Relaxed structures: Mg3Y3Zn2Al

The outermost plane of Y on both faces of a (10-10) film of Mg3Y3Zn2Al was replaced by La, Gd or Dy. The film has 18 atoms in its cell. They relaxed, at the in-plane lattice that an earlier step gave it.

A (10-10) film of Mg3Y3Zn2Al, about 13 Å thick (on the ordered crystal's own axes), relaxed in PBEsol:
18
Lattice="7.5787 0 0 0 4.0608 0 0 0 24.9977" pbc="T T F"
Y 2.09 0 6.666
Zn 7.568 2.03 7.208
Mg 4.794 2.03 7.44
Al 3.81 0 9.164
Y 6.887 0 9.263
Mg 1.901 2.03 9.275
Mg 4.766 2.03 10.879
Zn 0.018 2.03 11.419
Y 2.271 0 11.917
Y 6.06 0 13.081
Zn 3.807 2.03 13.578
Mg 0.977 2.03 14.119
Y 3.097 0 15.735
Mg 5.69 2.03 15.723
Al 0.02 0 15.833
Mg 1.005 2.03 17.558
Zn 3.779 2.03 17.789
Y 5.88 0 18.332

A (10-10) film of Mg3Y3Zn2Al, about 13 Å thick (on the ordered crystal's own axes), relaxed in r2SCAN:
18
Lattice="7.5787 0 0 0 4.0608 0 0 0 24.9977" pbc="T T F"
Y 2.125 0 6.513
Zn 7.577 2.03 7.094
Mg 4.789 2.03 7.384
Al 3.79 0 9.103
Y 6.891 0 9.195
Mg 1.906 2.03 9.196
Mg 4.748 2.03 10.832
Zn 0.015 2.03 11.391
Y 2.264 0 11.909
Y 6.053 0 13.089
Zn 3.804 2.03 13.607
Mg 0.958 2.03 14.166
Y 3.102 0 15.802
Mg 5.695 2.03 15.802
Al 0.001 0 15.895
Mg 1 2.03 17.614
Zn 3.788 2.03 17.903
Y 5.914 0 18.485

A (10-10) film of Mg3Y3Zn2Al, about 13 Å thick (on the ordered crystal's own axes), with La for the outermost Y, relaxed in PBEsol:
18
Lattice="7.5787 0 0 0 4.0608 0 0 0 24.6655" pbc="T T F"
La 2.138 0 6.268
Zn 7.566 2.03 7.054
Mg 4.83 2.03 7.283
Al 3.787 0 8.974
Y 6.878 0 9.111
Mg 1.888 2.03 9.08
Mg 4.746 2.03 10.709
Zn 0.012 2.03 11.253
Y 2.259 0 11.741
Y 6.049 0 12.924
Zn 3.801 2.03 13.413
Mg 0.957 2.03 13.956
Y 3.089 0 15.555
Mg 5.678 2.03 15.586
Al 7.576 0 15.691
Mg 1.041 2.03 17.382
Zn 3.777 2.03 17.612
La 5.927 0 18.398

A (10-10) film of Mg3Y3Zn2Al, about 13 Å thick (on the ordered crystal's own axes), with La for the outermost Y, relaxed in r2SCAN:
18
Lattice="7.5787 0 0 0 4.0608 0 0 0 24.6655" pbc="T T F"
La 2.16 0 6.129
Zn 7.569 2.03 6.959
Mg 4.825 2.03 7.236
Al 3.773 0 8.917
Mg 1.896 2.03 9.012
Y 6.884 0 9.053
Mg 4.733 2.03 10.666
Zn 0.009 2.03 11.23
Y 2.255 0 11.731
Y 6.044 0 12.935
Zn 3.798 2.03 13.436
Mg 0.944 2.03 14
Y 3.094 0 15.613
Al 7.563 0 15.749
Mg 5.685 2.03 15.653
Mg 1.036 2.03 17.43
Zn 3.78 2.03 17.707
La 5.95 0 18.537

A (10-10) film of Mg3Y3Zn2Al, about 13 Å thick (on the ordered crystal's own axes), with Gd for the outermost Y, spin-polarized, relaxed in PBEsol:
18
Lattice="7.5787 0 0 0 4.0608 0 0 0 24.6655" pbc="T T F"
Zn 6.37 2.03 4.998
Gd 0.786 0 5.736
Mg 5.026 2.03 7.335
Mg 2.005 2.03 7.858
Y 7.262 0 8.936
Al 2.881 0 9.567
Mg 4.908 2.03 10.441
Zn 1.537 2.03 10.802
Y 7.119 0 12.158
Y 3.329 0 12.507
Zn 5.326 2.03 13.864
Mg 1.119 2.03 14.225
Al 6.67 0 15.099
Y 3.473 0 15.73
Mg 5.794 2.03 16.807
Mg 1.236 2.03 17.33
Gd 4.576 0 18.929
Zn 2.581 2.03 19.667

A (10-10) film of Mg3Y3Zn2Al, about 13 Å thick (on the ordered crystal's own axes), with Gd for the outermost Y, spin-polarized, relaxed in r2SCAN:
18
Lattice="7.5787 0 0 0 4.0608 0 0 0 24.6655" pbc="T T F"
Zn 6.597 2.03 4.6
Gd 0.895 0 5.659
Mg 5.151 2.03 6.931
Mg 2.175 2.03 7.828
Y 7.205 0 8.779
Al 2.649 0 9.679
Mg 4.742 2.03 10.274
Zn 1.438 2.03 10.804
Y 7.043 0 12.075
Y 3.254 0 12.59
Zn 5.227 2.03 13.862
Mg 0.952 2.03 14.391
Al 6.438 0 14.987
Y 3.415 0 15.887
Mg 5.964 2.03 16.838
Mg 1.362 2.03 17.735
Gd 4.684 0 19.007
Zn 2.807 2.03 20.066

A (10-10) film of Mg3Y3Zn2Al, about 13 Å thick (on the ordered crystal's own axes), with Dy for the outermost Y, spin-polarized, relaxed in PBEsol:
18
Lattice="7.5787 0 0 0 4.0608 0 0 0 24.6655" pbc="T T F"
Dy 2.081 0 6.424
Zn 7.537 2.03 7.052
Mg 4.81 2.03 7.322
Al 3.811 0 9.018
Y 6.9 0 9.094
Mg 1.905 2.03 9.109
Mg 4.772 2.03 10.716
Zn 0.022 2.03 11.257
Y 2.267 0 11.752
Y 6.056 0 12.914
Zn 3.812 2.03 13.409
Mg 0.983 2.03 13.95
Al 0.021 0 15.648
Y 3.11 0 15.572
Mg 5.695 2.03 15.556
Mg 1.02 2.03 17.344
Zn 3.747 2.03 17.614
Dy 5.87 0 18.242
